Computed properties of Pb4Nb2O9 (P-3m1)

This crystal was derived from Ba4Nb2O9 (P-3m1) by replacing Ba by Pb.

How was it computed?
VASP relaxed the cell in r2SCAN, with PBE PAW potentials (O, Nb_sv, Pb_d), a 520 eV cutoff, Gaussian smearing of 0.02 eV. That geometry also served for the hybrid HSE06@PBE (GPAW). A copy was also relaxed with PBE (VASP).

Computing times, on virtual CPUs of a shared server
Method | k-points | One run
r2SCAN (VASP) | 5×5×3 | not given
r2SCAN (GPAW) | 5×5×3 | 23 min on 8 CPUs
PBE (VASP) | 5×5×3 | not given
SCAN (VASP) | 5×5×3 | not given
HSE06@PBE (GPAW) | 3×3×2 | 4.1 min on 6 CPUs
One run is the wall time to compute the 15-atom cell from scratch, at fixed geometry with those k-points, plus any analysis of its bands, orbitals and charges, which differs between methods.

A machine-learned potential finds that this structure, once disturbed, distorts and gains at least 61 meV per atom. The HSE06@PBE k-mesh misses a band edge, which was reached by a step of 0.36 eV along the r2SCAN bands. Spin-orbit coupling is left out of the properties listed below, though the crystal holds Pb. A review of the runs doubts the harmonic-mean electron mass from r2SCAN (VASP) and SCAN (VASP), as the result may have an error that comes from the set-up or the analysis.

Where are the atoms?
data_Pb4Nb2O9
_symmetry_space_group_name_H-M 'P-3m1'
_symmetry_Int_Tables_number 164
_cell_length_a 5.829
_cell_length_b 5.829
_cell_length_c 8.124
_cell_angle_alpha 90
_cell_angle_beta 90
_cell_angle_gamma 120
loop_
_atom_site_label
_atom_site_fract_x
_atom_site_fract_y
_atom_site_fract_z
O1 0.1683 0.3366 0.2776
O2 0 0.5 0
Nb1 0.3333 0.6667 0.1779
Pb1 0 0 0.5
Pb2 0 0 0
Pb3 0.6667 0.3333 0.2267

What is known of its stability?
At 0 K, the machine-learned potential SevenNet-l3i5 finds it unstable, with imaginary vibration at the zone centre (down to 150i cm⁻¹).

What does the calculation predict?
Method | Band gap (eV) | Formation energy (eV/atom) | Volume per atom (Å³) | Harmonic-mean electron mass (m_e)
r2SCAN | 2.70 | −2.032 | 15.94 | 0.536
HSE06@PBE | 3.48 | n/a | n/a | n/a
PBE | 2.43 | −1.844 | 16.41 | 0.675

In r2SCAN the gap is indirect; the valence edge is mainly O p and Pb s; the conduction edge is mainly Pb p and Nb d.